Mn6PAs3 (Cmc21)

The starting structure is that of Mn3As2 (Cmc21), with the As on one of its sites replaced by P.

Method
VASP relaxed the atoms and the lattice in PBE, with PBE PAW potentials (P, Mn_pv, As), a 520 eV cutoff, Gaussian smearing of 0.1 eV and 8×8×2 k-points along the computed cell's own vectors. The spins are collinear and spin–orbit coupling is left out, so no moment has an orbital part. An atom's moment is the part within a sphere round it, so the atoms' moments needn't add up to the cell's. In a test, such moments on V to Ni lay typically 0.2 to 0.4 μB from measured ordered moments. In a test, a search of spin orders like the one below ended with antiparallel spins for three in four known antiferromagnets, and with parallel ones for seven in eight ferromagnets.

Computing times, on virtual CPUs of a shared server
Method | k-points | Work | Runs | Total CPU time
PBE (VASP) | 8×8×2 | 1 cell of 20 atoms, relaxed | 5 | 7.3 h
A total includes any relaxation, mostly from another method's geometry, and further runs for band edges, spin states, other properties or references, whose cells and meshes can differ.

The PBE formation energy is against the pure elements, each relaxed by the same method, and has no fitted corrections. In a test on known compounds, such values lay typically 0.05 eV per atom from measured enthalpies, and over 0.18 in one case of ten. It doesn't show whether the crystal is stable against other compounds.

Results
Net spin moment of the 20-atom cell: PBE gives 28.63 μB
Formation energy: PBE gives −0.222 eV/atom
Volume: PBE gives 13.82 Å³ per atom

In PBE the state given has parallel spins, and no gap or one of under 0.1 eV. Its spins started with sizes of 4 μB on Mn. The crystal was first relaxed from a start with parallel spins, and two other patterns of signs were then tried at that geometry. The first state is the one given. The nearest other had antiparallel spins that cancel, and lay 12 meV per atom of Mn above it. An order that wasn't tried may lie lower. The relaxation kept the symmetry of the atoms and their starting spins. Any distortions of under 0.02 Å were then averaged out.

Structure
The crystal is orthorhombic (Cmc21). Its 20-atom cell in extended XYZ format, in Å:
20
Lattice="-3.3545 0 0 -1.6773 6.4719 0 0 0 -12.7342" pbc="T T T"
P -3.355 5.254 -3.334
P -1.677 1.218 -9.701
Mn -3.355 2.191 -11.137
Mn -1.677 0.724 -1.733
Mn -1.677 6.176 -10.355
Mn -3.355 3.081 -2.368
Mn -3.355 4.783 -12.535
Mn -1.677 3.391 -8.735
Mn -3.355 1.406 -8.19
Mn -1.677 1.689 -6.168
Mn -1.677 4.28 -4.77
Mn -3.355 0.296 -3.988
Mn -1.677 5.066 -1.823
Mn -3.355 5.748 -8.1
As -3.355 3.477 -6.762
As -1.677 2.995 -0.395
As -3.355 4.421 -10.197
As -3.355 0.179 -12.723
As -1.677 2.051 -3.83
As -1.677 6.293 -6.356

Spin moments in μB, in the same order of atoms:
PBE: −0.10 −0.10 2.97 2.59 2.08 2.61 2.62 2.61 1.80 2.62 2.97 2.08 1.80 2.59 −0.10 −0.10 −0.12 −0.13 −0.12 −0.13